Relaxed structures: SrCa5Te6

In SrCa5Te6, one Te atom in 18 (site 1 of 2) was replaced by Se, I or Bi. All runs used one cell of 36 atoms, in which the atoms and the lattice relaxed.

SrCa5Te6 (C2/m), relaxed in HISS:
{"group": "C2/m", "cell": {"a": 7.887, "b": 13.659, "c": 7.885, "beta": 109.49}, "sites": [["Ca", "2d", 0, 0.5, 0.5], ["Ca", "4g", 0, 0.3329, 0], ["Ca", "4h", 0, 0.1655, 0.5], ["Sr", "2a", 0, 0, 0], ["Te", "4i", 0.2445, 0.5, 0.2542], ["Te", "8j", 0.2451, 0.3299, 0.7461]]}

Se substituting for Te (site 1 of 2) in SrCa5Te6 (C2/m), 1 in 18, relaxed in r2SCAN:
36
Lattice="-1.3094 -6.8048 -7.4057 -1.3094 6.8048 -7.4057 10.4732 0 -7.403" pbc="T T T"
Te 5.188 0 -20.319
Ca 6.594 -2.176 -18.458
Ca 2.62 0 -18.508
Ca 6.594 2.176 -18.458
Te 7.824 -4.477 -16.693
Se 7.905 0 -16.694
Te 7.824 4.477 -16.693
Ca 9.119 -2.203 -14.872
Ca 9.119 2.203 -14.872
Ca 5.241 -4.524 -14.799
Ca 1.308 -2.266 -14.801
Sr 5.318 0 -14.842
Ca 1.308 2.266 -14.801
Ca 5.241 4.524 -14.799
Te 2.648 -4.488 -12.926
Te 6.595 -2.333 -12.916
Te 2.559 0 -12.926
Te 6.595 2.333 -12.916
Te 2.648 4.488 -12.926
Ca 3.931 -2.239 -11.115
Ca -0.094 0 -11.063
Ca 7.851 0 -11.11
Ca 3.931 2.239 -11.115
Te 5.218 -4.492 -9.284
Te 1.266 -2.312 -9.29
Te 5.302 0 -9.279
Te 1.266 2.312 -9.29
Te 5.218 4.492 -9.284
Sr 2.62 0 -7.408
Te 0.012 -4.477 -5.531
Te -0.068 0 -5.539
Te 0.012 4.477 -5.531
Ca 1.304 -2.252 -3.712
Ca 1.304 2.252 -3.712
Te 2.671 0 -1.889
Sr 0.001 0 -0.002

Se substituting for Te (site 1 of 2) in SrCa5Te6 (C2/m), 1 in 18, relaxed in PBEsol:
36
Lattice="-1.2904 -6.711 -7.3024 -1.2904 6.711 -7.3024 10.3283 0 -7.3009" pbc="T T T"
Te 5.115 0 -20.041
Ca 2.585 0 -18.25
Ca 6.505 -2.138 -18.199
Ca 6.505 2.138 -18.199
Te 7.716 -4.417 -16.464
Te 0.055 0 -16.465
Se 7.797 0 -16.459
Te 7.716 4.417 -16.464
Ca 8.993 -2.172 -14.668
Ca 8.993 2.172 -14.668
Ca 5.17 -4.46 -14.594
Ca 1.291 -2.238 -14.596
Sr 5.246 0 -14.63
Ca 1.291 2.238 -14.596
Ca 5.17 4.46 -14.594
Te 2.614 -4.425 -12.743
Te 6.508 -2.306 -12.729
Te 2.521 0 -12.748
Te 6.508 2.306 -12.729
Te 2.614 4.425 -12.743
Ca 3.878 -2.203 -10.959
Ca 7.744 0 -10.956
Ca 3.878 2.203 -10.959
Ca -0.093 0 -10.913
Te 5.145 -4.429 -9.157
Te 1.25 -2.281 -9.165
Te 1.25 2.281 -9.165
Te 5.145 4.429 -9.157
Te 5.231 0 -9.147
Sr 2.584 0 -7.305
Te 0.011 -4.409 -5.457
Te -0.067 0 -5.464
Te 0.011 4.409 -5.457
Ca 1.287 -2.214 -3.66
Ca 1.287 2.214 -3.66
Sr 0.001 0 -0.002

Se substituting for Te (site 1 of 2) in SrCa5Te6 (C2/m), 1 in 18, relaxed in HISS:
36
Lattice="-1.3104 -6.8046 -7.406 -1.3104 6.8046 -7.406 10.4742 0 -7.4021" pbc="T T T"
Te 5.191 0 -20.319
Ca 6.594 -2.18 -18.458
Ca 2.618 0 -18.508
Ca 6.594 2.18 -18.458
Te 7.826 -4.48 -16.689
Se 7.901 0 -16.692
Te 7.826 4.48 -16.689
Ca 9.118 -2.202 -14.871
Ca 9.118 2.202 -14.871
Ca 5.241 -4.525 -14.799
Ca 1.307 -2.264 -14.801
Sr 5.316 0 -14.843
Ca 1.307 2.264 -14.801
Ca 5.241 4.525 -14.799
Te 2.646 -4.491 -12.929
Te 6.593 -2.328 -12.919
Te 2.563 0 -12.926
Te 6.593 2.328 -12.919
Te 2.646 4.491 -12.929
Ca 3.93 -2.242 -11.115
Ca -0.095 0 -11.062
Ca 7.851 0 -11.11
Ca 3.93 2.242 -11.115
Te 5.22 -4.494 -9.282
Te 1.267 -2.309 -9.287
Te 5.298 0 -9.277
Te 1.267 2.309 -9.287
Te 5.22 4.494 -9.282
Sr 2.62 0 -7.408
Te 0.01 -4.481 -5.532
Te -0.065 0 -5.54
Te 0.01 4.481 -5.532
Ca 1.304 -2.255 -3.713
Ca 1.304 2.255 -3.713
Te 2.667 0 -1.889
Sr 0.002 0 -0.002

Se substituting for Te (site 1 of 2) in SrCa5Te6 (C2/m), 1 in 18, relaxed in HSE06:
36
Lattice="-1.3091 -6.7999 -7.4009 -1.3091 6.7999 -7.4009 10.4672 0 -7.3976" pbc="T T T"
Te 5.185 0 -20.306
Ca 2.617 0 -18.496
Ca 6.59 -2.175 -18.445
Ca 6.59 2.175 -18.445
Te 7.82 -4.476 -16.681
Se 7.899 0 -16.681
Te 7.82 4.476 -16.681
Ca 9.113 -2.201 -14.862
Ca 9.113 2.201 -14.862
Ca 5.238 -4.521 -14.789
Ca 1.306 -2.264 -14.791
Sr 5.313 0 -14.831
Ca 1.306 2.264 -14.791
Ca 5.238 4.521 -14.789
Te 2.646 -4.486 -12.918
Te 6.591 -2.331 -12.907
Te 2.558 0 -12.917
Te 6.591 2.331 -12.907
Te 2.646 4.486 -12.918
Ca 3.928 -2.237 -11.107
Ca -0.094 0 -11.057
Ca 7.846 0 -11.103
Ca 3.928 2.237 -11.107
Te 5.215 -4.489 -9.278
Te 1.266 -2.31 -9.283
Te 5.297 0 -9.271
Te 1.266 2.31 -9.283
Te 5.215 4.489 -9.278
Sr 2.618 0 -7.403
Te 0.011 -4.474 -5.528
Te -0.067 0 -5.536
Te 0.011 4.474 -5.528
Ca 1.304 -2.25 -3.71
Ca 1.304 2.25 -3.71
Te 2.668 0 -1.887
Sr 0.002 0 -0.002

I substituting for Te (site 1 of 2) in SrCa5Te6 (C2/m), 1 in 18, relaxed in r2SCAN:
36
Lattice="-1.3151 -6.824 -7.4264 -1.3151 6.824 -7.4264 10.4997 0 -7.4204" pbc="T T T"
Te 5.204 0 -20.368
Te 7.844 -4.471 -16.733
Te 0.052 0 -16.732
I 7.931 0 -16.735
Te 7.844 4.471 -16.733
Sr 5.161 0 -14.843
Te 2.65 -4.491 -12.962
Te 6.584 -2.282 -13.012
Te 2.571 0 -12.971
Te 6.584 2.282 -13.012
Te 2.65 4.491 -12.962
Te -1.282 -2.278 -12.909
Te -1.282 2.278 -12.909
Ca 7.803 -4.474 -11.212
Ca 0.101 0 -11.165
Ca 7.803 4.474 -11.212
Ca 3.931 -2.25 -11.136
Ca 7.874 0 -11.131
Ca 3.931 2.25 -11.136
Te 5.23 -4.5 -9.328
Te 1.26 -2.315 -9.299
Te 5.308 0 -9.316
Te 1.26 2.315 -9.299
Te 5.23 4.5 -9.328
Ca 2.625 -4.541 -7.427
Ca 6.551 -2.277 -7.429
Sr 2.633 0 -7.417
Sr 10.496 0 -7.427
Ca 6.551 2.277 -7.429
Ca 2.625 4.541 -7.427
Ca -1.249 -2.386 -7.336
Ca -1.249 2.386 -7.336
Te -0.075 0 -5.557
Ca 1.321 -2.249 -3.705
Ca 5.241 0 -3.718
Ca 1.321 2.249 -3.705

I substituting for Te (site 1 of 2) in SrCa5Te6 (C2/m), 1 in 18, relaxed in PBEsol:
36
Lattice="-1.2956 -6.7282 -7.3211 -1.2956 6.7282 -7.3211 10.3519 0 -7.3165" pbc="T T T"
Te 5.129 0 -20.084
Te 7.734 -4.408 -16.499
Te 0.055 0 -16.492
I 7.825 0 -16.496
Te 7.734 4.408 -16.499
Sr 5.094 0 -14.639
Te 2.615 -4.427 -12.775
Te 6.491 -2.249 -12.825
Te 2.535 0 -12.792
Te 6.491 2.249 -12.825
Te 2.615 4.427 -12.775
Te -1.26 -2.245 -12.723
Te -1.26 2.245 -12.723
Ca 7.698 -4.423 -11.05
Ca 7.698 4.423 -11.05
Ca 3.877 -2.21 -10.98
Ca 0.097 0 -11.001
Ca 7.764 0 -10.974
Ca 3.877 2.21 -10.98
Te 5.154 -4.434 -9.199
Te 1.244 -2.285 -9.17
Te 5.236 0 -9.181
Te 1.244 2.285 -9.17
Te 5.154 4.434 -9.199
Ca 2.588 -4.475 -7.321
Ca 6.46 -2.248 -7.323
Sr 2.597 0 -7.312
Sr 10.348 0 -7.323
Ca 6.46 2.248 -7.323
Ca 2.588 4.475 -7.321
Ca -1.234 -2.349 -7.237
Ca -1.234 2.349 -7.237
Te -0.075 0 -5.482
Ca 1.302 -2.211 -3.654
Ca 5.166 0 -3.665
Ca 1.302 2.211 -3.654

I substituting for Te (site 1 of 2) in SrCa5Te6 (C2/m), 1 in 18, relaxed in HSE06:
36
Lattice="-1.3139 -6.8195 -7.4222 -1.3139 6.8195 -7.4222 10.4987 0 -7.4177" pbc="T T T"
Te 5.207 0 -20.357
Te 7.845 -4.467 -16.724
Te 0.054 0 -16.72
I 7.931 0 -16.727
Te 7.845 4.467 -16.724
Sr 5.158 0 -14.836
Te 2.651 -4.488 -12.955
Te 6.583 -2.276 -13.01
Te 2.573 0 -12.966
Te 6.583 2.276 -13.01
Te 2.651 4.488 -12.955
Te -1.279 -2.272 -12.897
Te -1.279 2.272 -12.897
Ca 7.801 -4.467 -11.211
Ca 0.106 0 -11.159
Ca 7.801 4.467 -11.211
Ca 3.933 -2.249 -11.129
Ca 7.876 0 -11.124
Ca 3.933 2.249 -11.129
Te 5.231 -4.498 -9.324
Te 1.26 -2.313 -9.293
Te 5.306 0 -9.312
Te 1.26 2.313 -9.293
Te 5.231 4.498 -9.324
Ca 2.624 -4.536 -7.426
Ca 6.552 -2.273 -7.425
Sr 2.634 0 -7.412
Sr 10.494 0 -7.426
Ca 6.552 2.273 -7.425
Ca 2.624 4.536 -7.426
Ca -1.245 -2.389 -7.328
Ca -1.245 2.389 -7.328
Te -0.075 0 -5.556
Ca 1.32 -2.243 -3.704
Ca 5.239 0 -3.718
Ca 1.32 2.243 -3.704

Bi substituting for Te (site 1 of 2) in SrCa5Te6 (C2/m), 1 in 18, relaxed in r2SCAN:
36
Lattice="-1.321 -6.8168 -7.4502 -1.321 6.8168 -7.4502 10.5306 0 -7.4412" pbc="T T T"
Sr 7.887 0 -22.336
Te 7.862 -4.489 -16.786
Te 0.048 0 -16.788
Bi 7.956 0 -16.789
Te 7.862 4.489 -16.786
Ca 5.255 -4.532 -14.903
Sr 5.247 0 -14.893
Ca 5.255 4.532 -14.903
Te 2.656 -4.493 -13.003
Te 6.603 -2.322 -12.996
Te 2.57 0 -13.005
Te 6.603 2.322 -12.996
Te 2.656 4.493 -13.003
Ca 7.876 -4.568 -11.184
Ca 3.945 -2.253 -11.171
Ca 0.013 0 -11.181
Ca 7.895 0 -11.17
Ca 3.945 2.253 -11.171
Ca 7.876 4.568 -11.184
Te 5.219 -4.493 -9.34
Te 1.294 -2.325 -9.341
Te 5.319 0 -9.342
Te 1.294 2.325 -9.341
Te 5.219 4.493 -9.34
Ca 2.629 -4.535 -7.448
Ca -1.304 -2.276 -7.431
Sr 2.63 0 -7.445
Ca -1.304 2.276 -7.431
Ca 2.629 4.535 -7.448
Te 0.031 -4.491 -5.559
Te 7.82 0 -5.574
Te 0.031 4.491 -5.559
Te -0.045 0 -5.529
Ca 1.319 -2.256 -3.715
Ca 5.262 0 -3.723
Ca 1.319 2.256 -3.715

Bi substituting for Te (site 1 of 2) in SrCa5Te6 (C2/m), 1 in 18, relaxed in PBEsol:
36
Lattice="-1.3031 -6.7193 -7.3462 -1.3031 6.7193 -7.3462 10.3835 0 -7.3365" pbc="T T T"
Sr 7.775 0 -22.024
Ca 6.462 -2.21 -18.373
Ca 6.462 2.21 -18.373
Te 7.751 -4.423 -16.554
Bi 7.847 0 -16.551
Te 7.751 4.423 -16.554
Te 0.049 0 -16.549
Ca 5.181 -4.464 -14.695
Sr 5.172 0 -14.684
Ca 5.181 4.464 -14.695
Te 2.619 -4.428 -12.818
Te 6.511 -2.289 -12.81
Te 2.532 0 -12.827
Te 6.511 2.289 -12.81
Te 2.619 4.428 -12.818
Ca 3.89 -2.215 -11.014
Ca 0.013 0 -11.026
Ca 7.784 0 -11.013
Ca 3.89 2.215 -11.014
Te 5.144 -4.429 -9.212
Te 1.275 -2.292 -9.214
Te 5.246 0 -9.207
Te 1.275 2.292 -9.214
Te 5.144 4.429 -9.212
Ca 2.591 -4.468 -7.344
Ca -1.286 -2.246 -7.327
Sr 2.592 0 -7.34
Ca -1.286 2.246 -7.327
Ca 2.591 4.468 -7.344
Te 0.03 -4.426 -5.479
Te -0.047 0 -5.454
Te 7.708 0 -5.5
Te 0.03 4.426 -5.479
Ca 1.301 -2.217 -3.662
Ca 5.189 0 -3.671
Ca 1.301 2.217 -3.662

Bi substituting for Te (site 1 of 2) in SrCa5Te6 (C2/m), 1 in 18, relaxed in HSE06:
36
Lattice="-1.3287 -6.8079 -7.4489 -1.3287 6.8079 -7.4489 10.5301 0 -7.4289" pbc="T T T"
Te 7.852 -4.474 -16.772
Te 0.03 0 -16.778
Bi 7.947 0 -16.776
Te 7.852 4.474 -16.772
Ca 5.243 -4.524 -14.896
Sr 5.228 0 -14.886
Ca 5.243 4.524 -14.896
Te 2.644 -4.485 -12.996
Te -1.305 -2.314 -12.999
Te 6.595 -2.312 -12.992
Te 2.564 0 -13.001
Te -1.305 2.314 -12.999
Te 6.595 2.312 -12.992
Te 2.644 4.485 -12.996
Ca 7.857 -4.56 -11.183
Ca 3.939 -2.25 -11.164
Ca 0.019 0 -11.179
Ca 7.892 0 -11.156
Ca 3.939 2.25 -11.164
Ca 7.857 4.56 -11.183
Te 5.21 -4.49 -9.334
Te 1.29 -2.32 -9.333
Te 5.313 0 -9.335
Te 1.29 2.32 -9.333
Te 5.21 4.49 -9.334
Ca 2.622 -4.531 -7.442
Ca -1.3 -2.276 -7.418
Sr 2.628 0 -7.436
Sr 10.523 0 -7.427
Ca -1.3 2.276 -7.418
Ca 2.622 4.531 -7.442
Te 7.814 0 -5.573
Te -0.044 0 -5.521
Ca 1.317 -2.256 -3.709
Ca 5.258 0 -3.72
Ca 1.317 2.256 -3.709
